Relaxed structures: CsSbF6

Films of CsSbF6 with (11-20) faces were cut to different thicknesses. Each has the bulk's composition, and bare surfaces. The in-plane lattice was held at the bulk's, and all atoms relaxed.

CsSbF6 (R-3), relaxed in PBE (VASP):
{"group": "R-3", "cell": {"a": 8.154, "c": 8.36}, "sites": [["Cs", "3b", 0, 0, 0.5], ["F", "18f", 0.0756, 0.2171, 0.1351], ["Sb", "3a", 0, 0, 0]]}

The (11-20) surface of CsSbF6 (R-3), 4.1 Å film, relaxed in PBE (VASP):
8
Lattice="5.4705 0 0 -1.2115 7.1942 0 0 0 15.9231" pbc="T T F"
F 3.764 2.775 6.62
F 0.495 4.422 6.622
Cs 2.735 0 7.962
F 0.486 1.998 7.96
Sb -0.606 3.597 7.962
F 3.773 5.196 7.963
F 3.764 2.773 9.301
F 0.495 4.419 9.303

The (11-20) surface of CsSbF6 (R-3), 8.2 Å film, relaxed in PBE (VASP):
16
Lattice="5.4705 0 0 -1.2115 7.1942 0 0 0 20" pbc="T T F"
F 3.662 2.895 6.535
F 0.593 4.302 6.535
Sb -0.606 3.596 7.844
F 0.292 1.887 7.863
F 3.967 5.304 7.873
Cs 1.523 7.193 8.081
F 3.679 2.941 9.223
F 0.583 4.245 9.222
F 1.186 0.656 10.777
F 3.07 6.546 10.778
Cs 2.13 3.598 11.919
F 4.573 1.71 12.137
F -0.314 5.487 12.127
Sb 0 0.001 12.156
F 1.202 0.702 13.465
F 3.061 6.489 13.465

The (11-20) surface of CsSbF6 (R-3), 12.2 Å film, relaxed in PBE (VASP):
24
Lattice="5.4705 0 0 -1.2115 7.1942 0 0 0 24.0768" pbc="T T F"
F 3.822 2.822 6.496
F 0.741 4.216 6.688
F 3.987 5.324 7.688
Sb 4.857 3.614 7.897
Cs 2.736 0.012 7.997
F 0.261 1.906 8.13
F 3.506 3.056 9.156
F 0.416 4.353 9.352
F 3.203 6.53 10.575
F 1.426 0.476 10.838
F 4.738 1.762 11.81
Sb 0 0 12.038
Cs 2.129 3.597 12.038
F -0.479 5.433 12.267
F 2.833 6.718 13.239
F 1.056 0.664 13.502
F 3.843 2.841 14.725
F 0.753 4.138 14.921
F 3.998 5.288 15.947
Cs 1.522 7.183 16.08
Sb -0.598 3.581 16.18
F 0.272 1.87 16.389
F 3.518 2.978 17.389
F 0.437 4.372 17.581
